VMoCu10 (C2/m)

This crystal was built from VIr5 (Cmmm) by replacing Ir by Cu, then replacing 50% of the V by Mo in an ordered pattern.

We optimised the atoms and lattice with plane-wave r2SCAN in VASP, keeping the symmetry. We then ran LAK (VASP) on the result. For comparison we relaxed it with PBEsol (VASP) and the machine-learned potential MACE-MPA-0.

Computing times, on virtual CPUs of a shared Intel Xeon server
Method | k-points | One run
r2SCAN (VASP) | 6×6×6 | not given
PBEsol (VASP) | 6×6×6 | not given
LAK (VASP) | 6×6×6 | not given
MACE-MPA-0 | n/a | under 1 s on 1 CPU
PBEsol+DMFT (w2dynamics) | 8×8×6 | 14 min on 16 CPUs
One run is the wall time to compute the 12-atom cell from scratch, at fixed geometry with those k-points, plus any analysis of its bands, orbitals and charges, which differs between methods. DMFT's k-points and times are for primitive cells, which can have fewer atoms, and one run covers its bands and all the iterations of its loop.

r2SCAN tends to overstate a metal's moments. The density of states is a broadened average over interpolated bands, and can be 20% or more from the value at the Fermi level itself. The spins were started parallel, and another order may lie lower.

The crystal is monoclinic (C2/m). Its primitive cell in POSCAR format:
VMoCu10
1.0
3.7883 -0.0009 3.6454
-3.7883 0.0009 3.6454
1.8954 -5.3591 0
Mo V Cu
1 1 10
Direct
0 0 0
0.5 0.5 0
0.5 0 0
0 0.5 0
0.1665 0.8335 0.3391
0.6647 0.3353 0.338
0.3353 0.6647 0.662
0.8335 0.1665 0.6609
0.3361 0.1659 0.6574
0.8341 0.6639 0.6574
0.6639 0.8341 0.3426
0.1659 0.3361 0.3426

Property | Method and value
Formation energy (eV/atom) | PBEsol gives 0.215, MACE-MPA-0 gives 0.199
Spin moment per atom (μB) | PBEsol gives 0.14, LAK gives 0.42
Volume per atom (Å³) | PBEsol gives 12.06, MACE-MPA-0 gives 12.68
Bulk modulus (GPa) | MACE-MPA-0 gives 133
Density of states within 0.4 eV of E_F (states/eV per atom) | PBEsol gives 0.78, LAK gives 0.50

Dynamical mean-field theory (PBEsol+DMFT in w2dynamics; U = 3.2 eV and J = 0.53 eV on Mo d; U = 4.9 eV and J = 0.64 eV on V d) describes the paramagnet at 600 K. Such results depend on U and J. The paramagnet is a bad metal, in which d electrons of V scatter too strongly to form quasiparticles, so it has no mass enhancement. It has unscreened d moments of up to 2.7 μB.

At 0 K, MACE-MPA-0 finds no imaginary vibration in a supercell of 48 atoms. In r2SCAN it is unstable against its elements.